Relaxed structures: Rh2Pd

In Rh2Pd, one Rh atom in 18 was replaced by Ni, Cu or Ru. All runs used one cell of 27 atoms, in which the atoms and the lattice relaxed.

Rh2Pd (I4/mmm), relaxed in r2SCAN+rVV10:
{"group": "I4/mmm", "cell": {"a": 2.704, "c": 11.467}, "sites": [["Pd", "2a", 0, 0, 0], ["Rh", "4e", 0, 0, 0.3284]]}

Rh2Pd (I4/mmm), relaxed in HSE06:
{"group": "I4/mmm", "cell": {"a": 2.704, "c": 11.468}, "sites": [["Pd", "2a", 0, 0, 0], ["Rh", "4e", 0, 0, 0.3274]]}

Ni substituting for Rh in Rh2Pd (I4/mmm), 1 in 18, spin-polarized, relaxed in r2SCAN (doubtful: the cells may be in different spin or electronic states, so their differences needn't come from the stated change):
{"group": "I4mm", "cell": {"a": 8.127, "c": 11.531}, "sites": [["Ni", "2a", 0, 0, 0.3379], ["Pd", "2a", 0, 0, 0.6664], ["Pd", "8c", 0.1657, 0.1657, 0.1687], ["Pd", "8d", 0, 0.333, 0.6662], ["Rh", "2a", 0, 0, 0.9961], ["Rh", "8c", 0.1646, 0.1646, 0.493], ["Rh", "8c", 0.1668, 0.1668, 0.8385], ["Rh", "8d", 0, 0.3328, 0.3379], ["Rh", "8d", 0, 0.3332, 0.9956]]}

Ni substituting for Rh in Rh2Pd (I4/mmm), 1 in 18, spin-polarized, relaxed in PBEsol:
{"group": "I4mm", "cell": {"a": 8.069, "c": 11.431}, "sites": [["Ni", "2a", 0, 0, 0.3373], ["Pd", "2a", 0, 0, 0.6669], ["Pd", "8c", 0.1659, 0.1659, 0.1681], ["Pd", "8d", 0, 0.3332, 0.6662], ["Rh", "2a", 0, 0, 0.9959], ["Rh", "8c", 0.1646, 0.1646, 0.4937], ["Rh", "8c", 0.167, 0.167, 0.8384], ["Rh", "8d", 0, 0.3321, 0.3379], ["Rh", "8d", 0, 0.3337, 0.9956]]}

Ni substituting for Rh in Rh2Pd (I4/mmm), 1 in 18, spin-polarized, relaxed in r2SCAN+rVV10 (doubtful: the cells may be in different spin or electronic states, so their differences needn't come from the stated change):
{"group": "I4mm", "cell": {"a": 8.096, "c": 11.479}, "sites": [["Ni", "2a", 0, 0, 0.3377], ["Pd", "2a", 0, 0, 0.6664], ["Pd", "8c", 0.1657, 0.1657, 0.1687], ["Pd", "8d", 0, 0.333, 0.6662], ["Rh", "2a", 0, 0, 0.9962], ["Rh", "8c", 0.1646, 0.1646, 0.4932], ["Rh", "8c", 0.1668, 0.1668, 0.8384], ["Rh", "8d", 0, 0.3326, 0.3378], ["Rh", "8d", 0, 0.3333, 0.9957]]}

Ni substituting for Rh in Rh2Pd (I4/mmm), 1 in 18, spin-polarized, relaxed in HSE06 (doubtful):
{"group": "I4mm", "cell": {"a": 8.162, "c": 11.638}, "sites": [["Ni", "2a", 0, 0, 0.3345], ["Pd", "2a", 0, 0, 0.6649], ["Pd", "8c", 0.166, 0.166, 0.1692], ["Pd", "8d", 0, 0.3326, 0.6657], ["Rh", "2a", 0, 0, 0.9982], ["Rh", "8c", 0.1643, 0.1643, 0.4928], ["Rh", "8c", 0.1662, 0.1662, 0.8376], ["Rh", "8d", 0, 0.3319, 0.9973], ["Rh", "8d", 0, 0.3384, 0.3379]]}

Cu substituting for Rh in Rh2Pd (I4/mmm), 1 in 18, relaxed in r2SCAN:
{"group": "I4mm", "cell": {"a": 8.126, "c": 11.513}, "sites": [["Cu", "2a", 0, 0, 0.3312], ["Pd", "2a", 0, 0, 0.6673], ["Pd", "8c", 0.1663, 0.1663, 0.1682], ["Pd", "8d", 0, 0.333, 0.6661], ["Rh", "2a", 0, 0, 0.9958], ["Rh", "8c", 0.1641, 0.1641, 0.4934], ["Rh", "8c", 0.1674, 0.1674, 0.8395], ["Rh", "8d", 0, 0.3324, 0.3388], ["Rh", "8d", 0, 0.3339, 0.9954]]}

Cu substituting for Rh in Rh2Pd (I4/mmm), 1 in 18, relaxed in PBEsol:
{"group": "I4mm", "cell": {"a": 8.074, "c": 11.441}, "sites": [["Cu", "2a", 0, 0, 0.3319], ["Pd", "2a", 0, 0, 0.667], ["Pd", "8c", 0.1664, 0.1664, 0.1679], ["Pd", "8d", 0, 0.3331, 0.6662], ["Rh", "2a", 0, 0, 0.9961], ["Rh", "8c", 0.1645, 0.1645, 0.494], ["Rh", "8c", 0.1673, 0.1673, 0.8388], ["Rh", "8d", 0, 0.3331, 0.3383], ["Rh", "8d", 0, 0.3338, 0.9959]]}

Cu substituting for Rh in Rh2Pd (I4/mmm), 1 in 18, relaxed in r2SCAN+rVV10:
{"group": "I4mm", "cell": {"a": 8.096, "c": 11.466}, "sites": [["Cu", "2a", 0, 0, 0.3313], ["Pd", "2a", 0, 0, 0.6673], ["Pd", "8c", 0.1663, 0.1663, 0.1682], ["Pd", "8d", 0, 0.333, 0.6661], ["Rh", "2a", 0, 0, 0.996], ["Rh", "8c", 0.1642, 0.1642, 0.4937], ["Rh", "8c", 0.1674, 0.1674, 0.8392], ["Rh", "8d", 0, 0.3324, 0.3386], ["Rh", "8d", 0, 0.3339, 0.9956]]}

Cu substituting for Rh in Rh2Pd (I4/mmm), 1 in 18, relaxed in HSE06:
{"group": "I4mm", "cell": {"a": 8.103, "c": 11.461}, "sites": [["Cu", "2a", 0, 0, 0.3301], ["Pd", "2a", 0, 0, 0.6668], ["Pd", "8c", 0.1667, 0.1667, 0.1686], ["Pd", "8d", 0, 0.3323, 0.6658], ["Rh", "2a", 0, 0, 0.9956], ["Rh", "8c", 0.165, 0.165, 0.4924], ["Rh", "8c", 0.1681, 0.1681, 0.8416], ["Rh", "8d", 0, 0.3316, 0.339], ["Rh", "8d", 0, 0.3344, 0.9945]]}

Ru substituting for Rh in Rh2Pd (I4/mmm), 1 in 18, relaxed in r2SCAN:
{"group": "I4mm", "cell": {"a": 8.14, "c": 11.514}, "sites": [["Pd", "2a", 0, 0, 0.6668], ["Pd", "8c", 0.1658, 0.1658, 0.1672], ["Pd", "8d", 0, 0.3336, 0.6668], ["Rh", "2a", 0, 0, 0.9943], ["Rh", "8c", 0.1661, 0.1661, 0.4939], ["Rh", "8c", 0.1664, 0.1664, 0.8381], ["Rh", "8d", 0, 0.3306, 0.338], ["Rh", "8d", 0, 0.3334, 0.995], ["Ru", "2a", 0, 0, 0.3427]]}

Ru substituting for Rh in Rh2Pd (I4/mmm), 1 in 18, relaxed in PBEsol:
{"group": "I4mm", "cell": {"a": 8.088, "c": 11.447}, "sites": [["Pd", "2a", 0, 0, 0.6667], ["Pd", "8c", 0.1659, 0.1659, 0.1672], ["Pd", "8d", 0, 0.3336, 0.6668], ["Rh", "2a", 0, 0, 0.9949], ["Rh", "8c", 0.1661, 0.1661, 0.4944], ["Rh", "8c", 0.1665, 0.1665, 0.8378], ["Rh", "8d", 0, 0.3308, 0.3377], ["Rh", "8d", 0, 0.3334, 0.9953], ["Ru", "2a", 0, 0, 0.3415]]}

Ru substituting for Rh in Rh2Pd (I4/mmm), 1 in 18, relaxed in r2SCAN+rVV10:
{"group": "I4mm", "cell": {"a": 8.111, "c": 11.468}, "sites": [["Pd", "2a", 0, 0, 0.6666], ["Pd", "8c", 0.1659, 0.1659, 0.1662], ["Pd", "8d", 0, 0.3336, 0.6665], ["Rh", "2a", 0, 0, 0.3388], ["Rh", "8c", 0.1662, 0.1662, 0.8392], ["Rh", "8c", 0.1664, 0.1664, 0.4954], ["Rh", "8d", 0, 0.3307, 0.9955], ["Rh", "8d", 0, 0.3334, 0.3381], ["Ru", "2a", 0, 0, 0.9911]]}

Ru substituting for Rh in Rh2Pd (I4/mmm), 1 in 18, relaxed in HSE06:
{"group": "I4mm", "cell": {"a": 8.105, "c": 11.476}, "sites": [["Pd", "2a", 0, 0, 0.6679], ["Pd", "8c", 0.1658, 0.1658, 0.1669], ["Pd", "8d", 0, 0.3339, 0.6671], ["Rh", "2a", 0, 0, 0.9936], ["Rh", "8c", 0.1659, 0.1659, 0.4925], ["Rh", "8c", 0.1663, 0.1663, 0.8388], ["Rh", "8d", 0, 0.3302, 0.3387], ["Rh", "8d", 0, 0.333, 0.9946], ["Ru", "2a", 0, 0, 0.3443]]}
